Relaxed structures: GaNbO4

In GaNbO4, every Nb atom was replaced by V or Sb. Each began in the structure of GaNbO4, and the atoms and the lattice relaxed within its symmetry.

GaNbO4 (Pnc2), relaxed in PBEsol (VASP):
{"group": "Pnc2", "cell": {"a": 4.918, "b": 4.656, "c": 5.566}, "sites": [["Ga", "2a", 0, 0, 0.999], ["Nb", "2b", 0.5, 0, 0.3649], ["O", "4c", 0.1815, 0.2289, 0.2777], ["O", "4c", 0.3263, 0.724, 0.5579]]}

GaNbO4 (Pnc2), relaxed in MS2 (GPAW):
{"group": "Pnc2", "cell": {"a": 4.945, "b": 4.659, "c": 5.589}, "sites": [["Ga", "2a", 0, 0, 0.002], ["Nb", "2b", 0.5, 0, 0.3639], ["O", "4c", 0.1815, 0.227, 0.2771], ["O", "4c", 0.3299, 0.7275, 0.5575]]}

GaNbO4 (Pnc2), relaxed in mBEEF (VASP):
{"group": "Pnc2", "cell": {"a": 4.905, "b": 4.648, "c": 5.639}, "sites": [["Ga", "2a", 0, 0, 0.9982], ["Nb", "2b", 0.5, 0, 0.368], ["O", "4c", 0.1831, 0.2273, 0.2796], ["O", "4c", 0.3245, 0.7263, 0.5549]]}

GaNbO4 (Pnc2), relaxed in AM05 (SIESTA):
{"group": "Pnc2", "cell": {"a": 4.941, "b": 4.663, "c": 5.589}, "sites": [["Ga", "2a", 0, 0, 0.9991], ["Nb", "2b", 0.5, 0, 0.365], ["O", "4c", 0.1822, 0.2283, 0.2769], ["O", "4c", 0.3266, 0.7247, 0.5586]]}

GaVO4 (Pnc2), relaxed in mBEEF (VASP):
{"group": "Pnc2", "cell": {"a": 4.799, "b": 4.429, "c": 5.539}, "sites": [["Ga", "2a", 0, 0, 0.0074], ["O", "4c", 0.185, 0.2167, 0.2873], ["O", "4c", 0.3415, 0.7424, 0.5488], ["V", "2b", 0.5, 0, 0.3555]]}

GaSbO4 (Pnc2), relaxed in PBEsol (VASP):
{"group": "Pnc2", "cell": {"a": 5.012, "b": 4.569, "c": 5.603}, "sites": [["Ga", "2a", 0, 0, 0.0069], ["O", "4c", 0.173, 0.2312, 0.2828], ["O", "4c", 0.3262, 0.7327, 0.5647], ["Sb", "2b", 0.5, 0, 0.3333]]}

GaSbO4 (Pnc2), relaxed in MS2 (GPAW):
{"group": "Pnc2", "cell": {"a": 5.023, "b": 4.565, "c": 5.596}, "sites": [["Ga", "2a", 0, 0, 0.0098], ["O", "4c", 0.1752, 0.2283, 0.283], ["O", "4c", 0.3302, 0.7347, 0.5639], ["Sb", "2b", 0.5, 0, 0.3315]]}

GaSbO4 (Pnc2), relaxed in mBEEF (VASP):
{"group": "Pnc2", "cell": {"a": 5.024, "b": 4.546, "c": 5.586}, "sites": [["Ga", "2a", 0, 0, 0.0076], ["O", "4c", 0.1741, 0.2277, 0.286], ["O", "4c", 0.3297, 0.7327, 0.5625], ["Sb", "2b", 0.5, 0, 0.3305]]}

GaSbO4 (Pnc2), relaxed in AM05 (SIESTA):
{"group": "Pnc2", "cell": {"a": 5.046, "b": 4.593, "c": 5.643}, "sites": [["Ga", "2a", 0, 0, 0.0055], ["O", "4c", 0.1735, 0.2335, 0.2793], ["O", "4c", 0.322, 0.7335, 0.5673], ["Sb", "2b", 0.5, 0, 0.3363]]}

GaVO4 (Pnc2), held on the lattice of GaNbO4, relaxed in r2SCAN (VASP):
{"group": "Pnc2", "cell": {"a": 4.922, "b": 4.661, "c": 5.585}, "sites": [["Ga", "2a", 0, 0, 0.0122], ["O", "4c", 0.1891, 0.208, 0.2868], ["O", "4c", 0.3401, 0.7436, 0.5423], ["V", "2b", 0.5, 0, 0.3648]]}

GaVO4 (Pnc2), held on the lattice of GaNbO4, relaxed in PBEsol (VASP):
{"group": "Pnc2", "cell": {"a": 4.918, "b": 4.655, "c": 5.566}, "sites": [["Ga", "2a", 0, 0, 0.0109], ["O", "4c", 0.1887, 0.2075, 0.2869], ["O", "4c", 0.3419, 0.7429, 0.5432], ["V", "2b", 0.5, 0, 0.364]]}

GaVO4 (Pnc2), held on the lattice of GaNbO4, relaxed in mBEEF (VASP):
{"group": "Pnc2", "cell": {"a": 4.925, "b": 4.641, "c": 5.63}, "sites": [["Ga", "2a", 0, 0, 0.0118], ["O", "4c", 0.1882, 0.2077, 0.2887], ["O", "4c", 0.3414, 0.7431, 0.542], ["V", "2b", 0.5, 0, 0.3619]]}
